Relaxed structures: Ge2HfTiO6

In Ge2HfTiO6, every Ti atom was replaced by Si, Zr or Sn. Each began in the structure of Ge2HfTiO6, and the atoms and the lattice relaxed within its symmetry.

Ge2HfTiO6 (P4/mmm), unstable to distortion according to a learned potential, relaxed in PBE (VASP):
{"group": "P4/mmm", "cell": {"a": 4.016, "c": 7.93}, "sites": [["Ge", "2g", 0, 0, 0.2694], ["Hf", "1c", 0.5, 0.5, 0], ["O", "2e", 0, 0.5, 0.5], ["O", "2f", 0, 0.5, 0], ["O", "2h", 0.5, 0.5, 0.2617], ["Ti", "1d", 0.5, 0.5, 0.5]]}

Ge2HfZrO6 (P4/mmm), unstable to distortion according to a learned potential, relaxed in PBE (VASP):
{"group": "P4/mmm", "cell": {"a": 4.113, "c": 8.229}, "sites": [["Ge", "2g", 0, 0, 0.248], ["Hf", "1c", 0.5, 0.5, 0], ["O", "2e", 0, 0.5, 0.5], ["O", "2f", 0, 0.5, 0], ["O", "2h", 0.5, 0.5, 0.2483], ["Zr", "1d", 0.5, 0.5, 0.5]]}

Ge2HfZrO6 (P4/mmm), held on the lattice of Ge2HfTiO6, relaxed in PBE (VASP):
{"group": "P4/mmm", "cell": {"a": 4.016, "c": 7.93}, "sites": [["Ge", "2g", 0, 0, 0.2488], ["Hf", "1c", 0.5, 0.5, 0], ["O", "2e", 0, 0.5, 0.5], ["O", "2f", 0, 0.5, 0], ["O", "2h", 0.5, 0.5, 0.2488], ["Zr", "1d", 0.5, 0.5, 0.5]]}
